Relaxed structures: Pt3Si

In Pt3Si, one Si atom in 8 was replaced by Sn or Sb. All runs used one cell of 32 atoms, in which the atoms and the lattice relaxed.

Sn substituting for Si in Pt3Si (C2/m), 1 in 8, relaxed in r2SCAN:
32
Lattice="0 7.8487 0 -0.3385 0 -7.8994 -7.6307 -3.9244 3.9616" pbc="T T T"
Pt -2.185 2.105 -5.867
Pt -2.185 5.744 -5.867
Pt -4.185 3.924 -5.501
Pt -0.464 0 -5.386
Si -6.05 0 -4.25
Si -2.075 3.924 -4.21
Pt -4.106 -1.438 -3.934
Pt -4.106 1.438 -3.934
Sn -6.037 3.924 -3.781
Si -2.133 0 -3.718
Pt -7.628 0 -2.508
Pt -3.667 3.924 -2.498
Pt -2.057 1.739 -2.036
Pt -2.057 6.11 -2.036
Pt -5.928 -2.082 -1.863
Pt -5.928 2.082 -1.863
Pt -4.214 0 -1.41
Pt -0.383 3.924 -1.427
Si -2.003 0 -0.306
Si -5.811 3.924 -0.294
Pt -7.787 -1.438 0.047
Pt -7.787 1.438 0.047
Pt -0.17 1.512 -0.011
Pt -3.854 2.481 0.003
Pt -3.854 5.368 0.003
Pt -0.17 6.337 -0.011
Si -5.844 0 0.303
Si -1.923 3.924 0.363
Pt -3.598 0 1.428
Pt -7.447 3.924 1.408
Pt -5.766 -1.787 2.002
Pt -5.766 1.787 2.002

Sn substituting for Si in Pt3Si (C2/m), 1 in 8, relaxed in PBEsol:
32
Lattice="0 7.7765 0 -0.311 0 -7.8099 -7.6529 -3.8882 3.9443" pbc="T T T"
Pt -2.17 2.064 -5.795
Pt -2.17 5.712 -5.795
Pt -0.407 0 -5.355
Pt -4.155 3.888 -5.442
Si -6.049 0 -4.136
Si -2.077 3.888 -4.105
Pt -4.098 -1.449 -3.878
Pt -4.098 1.449 -3.878
Si -2.119 0 -3.712
Sn -6.029 3.888 -3.748
Pt -7.666 0 -2.409
Pt -3.706 3.888 -2.409
Pt -2.048 1.743 -2.005
Pt -2.048 6.034 -2.005
Pt -5.924 -2.044 -1.822
Pt -5.924 2.044 -1.822
Pt -0.342 3.888 -1.454
Pt -4.168 0 -1.42
Si -1.991 0 -0.243
Si -5.82 3.888 -0.216
Pt -0.153 1.528 -0.007
Pt -3.857 2.428 0.018
Pt -3.857 5.348 0.018
Pt -0.153 6.248 -0.007
Pt -7.804 -1.451 0.066
Pt -7.804 1.451 0.066
Si -5.853 0 0.252
Si -1.924 3.888 0.314
Pt -3.639 0 1.457
Pt -7.5 3.888 1.464
Pt -5.78 -1.78 1.985
Pt -5.78 1.78 1.985

Sn substituting for Si in Pt3Si (C2/m), 1 in 8, relaxed in HSE06:
32
Lattice="0 7.8219 0 -0.3255 0 -7.8476 -7.6231 -3.911 3.9479" pbc="T T T"
Pt -2.174 2.106 -5.827
Pt -2.174 5.716 -5.827
Pt -4.176 3.911 -5.466
Pt -0.451 0 -5.361
Si -6.033 0 -4.187
Si -2.069 3.911 -4.16
Pt -4.096 -1.445 -3.902
Pt -4.096 1.445 -3.902
Sn -6.019 3.911 -3.757
Si -2.13 0 -3.718
Pt -7.619 0 -2.464
Pt -3.659 3.911 -2.457
Pt -2.048 1.717 -2.023
Pt -2.048 6.105 -2.023
Pt -5.914 -2.083 -1.837
Pt -5.914 2.083 -1.837
Pt -4.197 0 -1.409
Pt -0.381 3.911 -1.438
Si -1.988 0 -0.272
Si -5.793 3.911 -0.254
Pt -0.159 1.519 -0.009
Pt -3.842 2.458 0.009
Pt -3.842 5.364 0.009
Pt -0.159 6.303 -0.009
Pt -7.778 -1.444 0.055
Pt -7.778 1.444 0.055
Si -5.84 0 0.275
Si -1.922 3.911 0.335
Pt -3.595 0 1.44
Pt -7.436 3.911 1.429
Pt -5.761 -1.765 1.991
Pt -5.761 1.765 1.991

Sb substituting for Si in Pt3Si (C2/m), 1 in 8, relaxed in r2SCAN:
32
Lattice="0 7.864 0 -0.3478 0 -7.9337 -7.6058 -3.932 3.969" pbc="T T T"
Pt -2.192 2.126 -5.911
Pt -2.192 5.738 -5.911
Pt -4.233 3.932 -5.517
Pt -0.5 0 -5.392
Si -6.031 0 -4.288
Si -2.074 3.932 -4.261
Pt -4.085 -1.433 -3.96
Pt -4.085 1.433 -3.96
Sb -6.015 3.932 -3.751
Si -2.13 0 -3.704
Pt -7.599 0 -2.541
Pt -3.626 3.932 -2.515
Pt -2.05 1.742 -2.032
Pt -2.05 6.122 -2.032
Pt -5.913 -2.101 -1.887
Pt -5.913 2.101 -1.887
Pt -4.223 0 -1.417
Pt -0.381 3.932 -1.43
Si -2.005 0 -0.317
Si -5.804 3.932 -0.288
Pt -7.768 -1.436 0.03
Pt -7.768 1.436 0.03
Pt -0.151 1.501 -0.018
Pt -3.853 2.49 0
Pt -3.853 5.374 0
Pt -0.151 6.363 -0.018
Si -5.83 0 0.309
Si -1.918 3.932 0.359
Pt -3.576 0 1.426
Pt -7.437 3.932 1.399
Pt -5.752 -1.779 1.992
Pt -5.752 1.779 1.992

Sb substituting for Si in Pt3Si (C2/m), 1 in 8, relaxed in PBEsol:
32
Lattice="0 7.7897 0 -0.3197 0 -7.8344 -7.6333 -3.8948 3.9474" pbc="T T T"
Pt -2.177 2.086 -5.829
Pt -2.177 5.704 -5.829
Pt -4.198 3.895 -5.456
Pt -0.44 0 -5.358
Si -6.033 0 -4.165
Si -2.076 3.895 -4.147
Pt -4.08 -1.446 -3.898
Pt -4.08 1.446 -3.898
Si -2.118 0 -3.698
Sb -6.013 3.895 -3.724
Pt -7.643 0 -2.436
Pt -3.672 3.895 -2.422
Pt -2.042 1.744 -2
Pt -2.042 6.045 -2
Pt -5.915 -2.063 -1.845
Pt -5.915 2.063 -1.845
Pt -0.342 3.895 -1.456
Pt -4.178 0 -1.428
Si -1.994 0 -0.254
Si -5.814 3.895 -0.214
Pt -0.136 1.52 -0.011
Pt -3.858 2.434 0.013
Pt -3.858 5.355 0.013
Pt -0.136 6.27 -0.011
Pt -7.789 -1.451 0.052
Pt -7.789 1.451 0.052
Si -5.842 0 0.259
Si -1.923 3.895 0.31
Pt -3.619 0 1.457
Pt -7.491 3.895 1.453
Pt -5.769 -1.774 1.978
Pt -5.769 1.774 1.978

Sb substituting for Si in Pt3Si (C2/m), 1 in 8, relaxed in HSE06:
32
Lattice="0 7.831 0 -0.3313 0 -7.8771 -7.606 -3.9155 3.9564" pbc="T T T"
Pt -2.18 2.128 -5.865
Pt -2.18 5.703 -5.865
Pt -4.225 3.915 -5.475
Pt -0.485 0 -5.363
Si -6.015 0 -4.217
Si -2.065 3.915 -4.202
Pt -4.075 -1.438 -3.925
Pt -4.075 1.438 -3.925
Si -2.126 0 -3.699
Sb -6.002 3.915 -3.728
Pt -7.597 0 -2.492
Pt -3.629 3.915 -2.476
Pt -2.041 1.724 -2.014
Pt -2.041 6.107 -2.014
Pt -5.905 -2.102 -1.863
Pt -5.905 2.102 -1.863
Pt -4.208 0 -1.415
Pt -0.373 3.915 -1.436
Si -1.995 0 -0.283
Si -5.79 3.915 -0.246
Pt -7.763 -1.441 0.043
Pt -7.763 1.441 0.043
Pt -0.139 1.503 -0.013
Pt -3.846 2.466 0.007
Pt -3.846 5.364 0.007
Pt -0.139 6.328 -0.013
Si -5.829 0 0.284
Si -1.92 3.915 0.328
Pt -3.577 0 1.437
Pt -7.432 3.915 1.422
Pt -5.75 -1.757 1.985
Pt -5.75 1.757 1.985
